Relaxed structures: MgZn3O4

In MgZn3O4, every Zn atom was replaced by Co, Cu, Cd or Hg. Each began in the structure of MgZn3O4, and the atoms and the lattice relaxed within its symmetry.

MgCd3O4 (P3m1), relaxed in PBEsol:
{"group": "P3m1", "cell": {"a": 3.499, "c": 11.376}, "sites": [["Cd", "1b", "1/3", "2/3", 0.0016], ["Cd", "1c", "2/3", "1/3", 0.2631], ["Cd", "1c", "2/3", "1/3", 0.7408], ["Mg", "1b", "1/3", "2/3", 0.4999], ["O", "1b", "1/3", "2/3", 0.1938], ["O", "1b", "1/3", "2/3", 0.6719], ["O", "1c", "2/3", "1/3", 0.4564], ["O", "1c", "2/3", "1/3", 0.9329]]}
